Orthorhombic Ir3Ru4 from first principles

This crystal was modelled from Ir3Co4 (Imm2; itself made from Co by substitution) by replacing Co by Ru.

How was it computed?
The geometry is from r2SCAN (500 eV cutoff) under symmetry constraints. Single-point runs followed with the hybrid HSE06. Values from the machine-learned potential SevenNet-0 follow a separate relaxation.

Computing times, on virtual CPUs of a shared AMD EPYC server
Method | k-points | One run
r2SCAN | 14×14×14 | 4 min on 2 CPUs
HSE06 | 11×11×11 | 96 s on 16 CPUs
SevenNet-0 | n/a | under 1 s on 1 CPU
PBEsol+DMFT (w2dynamics) | 14×14×14 | not given
One run is the wall time to compute the 7-atom cell from scratch, at fixed geometry with those k-points, plus any analysis of its bands, orbitals and charges, which differs between methods. DMFT's k-points and times are for primitive cells, which can have fewer atoms, and one run covers its bands and all the iterations of its loop.

HSE06 tends to make a metal's bands too wide and its moments too large, so a GGA is often nearer to measurement. The density of states is a broadened average over interpolated bands, and can be 20% or more from the value at the Fermi level itself.

Where are the atoms?
Orthorhombic, Imm2 (No. 44), with a = 2.691 Å, b = 3.809 Å, c = 18.867 Å
Ru 2a (0, 0, 0.0011), 2a (0, 0, 0.5722), 2a (0, 0, 0.1414), 2a (0, 0, 0.2853)
Ir 2a (0, 0, 0.7133), 2a (0, 0, 0.8563), 2a (0, 0, 0.4305)

What does the calculation predict?
Property | r2SCAN | HSE06 | SevenNet-0
Formation energy (eV/atom) | −0.001 | n/a | 0.000
Volume per atom (Å³) | 13.81 | n/a | 14.31
Density of states at E_F (states/eV per atom) | 0.88 | 0.73 | n/a

It has no band gap in r2SCAN, and the states at the Fermi level are mainly Ru d and Ir d. It has none in HSE06 either. Dynamical mean-field theory (PBEsol+DMFT in w2dynamics; U = 4.7 eV and J = 0.62 eV on Ru d) describes the paramagnet at 600 K. Such results depend on U and J. The paramagnet is a Fermi liquid. It has a mass enhancement of 1.1 and no large unscreened d moment.

What is known of its stability?
At 0 K, SevenNet-0 finds it unstable, with imaginary vibration at the zone centre (down to 74i cm⁻¹).